Crystal record: Fe3GaBi (R-3m)

The starting structure is that of Fe3Sn2 (R-3m), with Sn replaced by equal parts of Ga and Bi in one ordered arrangement.

Method
The geometry is from PBE (VASP, 450 eV cutoff) under symmetry constraints. Single-point runs followed with r2SCAN (VASP). Values from the machine-learned potential PET-OMat-S follow a separate relaxation.

Computing times, on virtual CPUs of a shared server
Method | k-points | One run
PBE (VASP) | 7×7×7 | 3 min on 6 CPUs
r2SCAN (VASP) | 7×7×7 | 4.8 min on 12 CPUs
PET-OMat-S | n/a | under 1 s on 1 CPU
One run is the wall time to compute the 10-atom cell from scratch, at fixed geometry with those k-points, plus any analysis of its bands, orbitals and charges, which differs between methods.

The density of states is a broadened average over interpolated bands, and can be 20% or more from the value at the Fermi level itself. The spins were started parallel, and another order may lie lower.

Properties
Property | Method and value
Formation energy (eV/atom) | PBE gives 0.110, PET-OMat-S gives 0.144
Spin moment per atom (μB) | PBE gives 1.27, r2SCAN gives 1.43
Volume per atom (Å³) | PBE gives 15.46, PET-OMat-S gives 15.58
Bulk modulus (GPa) | PET-OMat-S gives 87
Density of states at E_F (states/eV per atom) | PBE gives 0.59, r2SCAN gives 0.51

It has no band gap in PBE, and the states at the Fermi level are mainly Fe d.

Stability
At 0 K, PET-OMat-S finds no imaginary vibration in a supercell of 80 atoms. In PBE it is unstable against its elements.

Structure
data_Fe3GaBi
_symmetry_space_group_name_H-M 'R-3m'
_symmetry_Int_Tables_number 166
_cell_length_a 5.364
_cell_length_b 5.364
_cell_length_c 18.618
_cell_angle_alpha 90
_cell_angle_beta 90
_cell_angle_gamma 120
loop_
_atom_site_label
_atom_site_fract_x
_atom_site_fract_y
_atom_site_fract_z
Fe1 0.012 0.506 0.1122
Ga1 0 0 0.3314
Bi1 0 0 0.0886